Computed properties of Ti3VO8 (P2/m)

The starting structure is that of TiO2 (P4_2/mnm), with 1/4 of the Ti replaced by V in one ordered arrangement.

The geometry is from PBE (VASP, 520 eV cutoff) under symmetry constraints. Values from the machine-learned potential MACE-MPA-0 and r2SCAN (our DFT code) follow a separate relaxation.

Computing times, on virtual CPUs of a shared Intel Xeon (Granite Rapids) server
Method | k-points | One run
PBE (VASP) | 6×10×3 | not given
r2SCAN (our DFT code) | 6×10×3 | 2.5 min on 2 CPUs
HSE06 (our DFT code) | 4×6×2 | 5.1 min on 2 CPUs
MACE-MPA-0 | n/a | under 1 s on 1 CPU
One run is the wall time to compute the 12-atom cell from scratch, at fixed geometry with those k-points, plus any analysis of its bands, orbitals and charges, which differs between methods.

The density of states is a broadened average over interpolated bands, and can be 20% or more from the value at the Fermi level itself. PBE often misses the gap of magnetic compounds like this one. Bulk Ti3VO8 was computed with parallel spins. At its relaxed geometry under PBE, the lower of two antiparallel starts ends within 15 meV per magnetic atom, so the true order is left open.

data_Ti3VO8
_symmetry_space_group_name_H-M 'P2/m'
_symmetry_Int_Tables_number 10
_cell_length_a 4.642
_cell_length_b 2.935
_cell_length_c 9.289
_cell_angle_alpha 90
_cell_angle_beta 90.23
_cell_angle_gamma 90
loop_
_atom_site_label
_atom_site_fract_x
_atom_site_fract_y
_atom_site_fract_z
O1 0.3038 0.5 0.6497
O2 0.8035 0 0.0975
O3 0.1909 0 0.4046
O4 0.3033 0.5 0.1545
Ti1 0.5023 0 0.2512
Ti2 0 0.5 0
V1 0 0.5 0.5

Property | PBE | MACE-MPA-0 | r2SCAN
Formation energy (eV/atom) | −2.853 | n/a | −3.124
Spin moment per atom (μB) | 0.08 | n/a | 0.08
Volume per atom (Å³) | 10.55 | 10.63 | 10.29
Density of states within 0.4 eV of E_F (states/eV per atom) | 0.24 | n/a | 0.17

It has no band gap in PBE, and the states at the Fermi level are mainly V d.

At 0 K, MACE-MPA-0 finds it unstable, with imaginary vibration at the zone centre (down to 102i cm⁻¹).